Relaxed structures: In2GaPAs2

A uniaxial stress strained In2GaPAs2 along [0001]. Positive strain is tensile. Indices refer to the conventional cell of the ordered crystal (P3m1). The atoms and the rest of the lattice relaxed, so that the only stress is the imposed one.

In2GaPAs2 (P3m1), +1% uniaxial strain along [0001], relaxed in PBEsol (VASP):
{"group": "P3m1", "cell": {"a": 4.147, "c": 10.309}, "sites": [["As", "1b", "1/3", "2/3", 0.6556], ["As", "1c", "2/3", "1/3", 0.3419], ["Ga", "1b", "1/3", "2/3", 0.417], ["In", "1a", 0, 0, 0.7518], ["In", "1c", "2/3", "1/3", 0.0844], ["P", "1a", 0, 0, 0.9993]]}

In2GaPAs2 (P3m1), +2% uniaxial strain along [0001], relaxed in PBEsol (VASP):
{"group": "P3m1", "cell": {"a": 4.138, "c": 10.411}, "sites": [["As", "1b", "1/3", "2/3", 0.6551], ["As", "1c", "2/3", "1/3", 0.3413], ["Ga", "1b", "1/3", "2/3", 0.4176], ["In", "1a", 0, 0, 0.7524], ["In", "1c", "2/3", "1/3", 0.0849], ["P", "1a", 0, 0, 0.9987]]}

In2GaPAs2 (P3m1), +3% uniaxial strain along [0001], relaxed in PBEsol (VASP):
{"group": "P3m1", "cell": {"a": 4.13, "c": 10.513}, "sites": [["As", "1b", "1/3", "2/3", 0.6546], ["As", "1c", "2/3", "1/3", 0.3409], ["Ga", "1b", "1/3", "2/3", 0.4181], ["In", "1a", 0, 0, 0.753], ["In", "1c", "2/3", "1/3", 0.0854], ["P", "1a", 0, 0, 0.9981]]}

In2GaPAs2 (P3m1), +3% uniaxial strain along [0001], other dimensions held, relaxed in PBEsol (VASP):
{"group": "P3m1", "cell": {"a": 4.156, "c": 10.513}, "sites": [["As", "1b", "1/3", "2/3", 0.6551], ["As", "1c", "2/3", "1/3", 0.3411], ["Ga", "1b", "1/3", "2/3", 0.418], ["In", "1a", 0, 0, 0.7525], ["In", "1c", "2/3", "1/3", 0.0849], ["P", "1a", 0, 0, 0.9984]]}
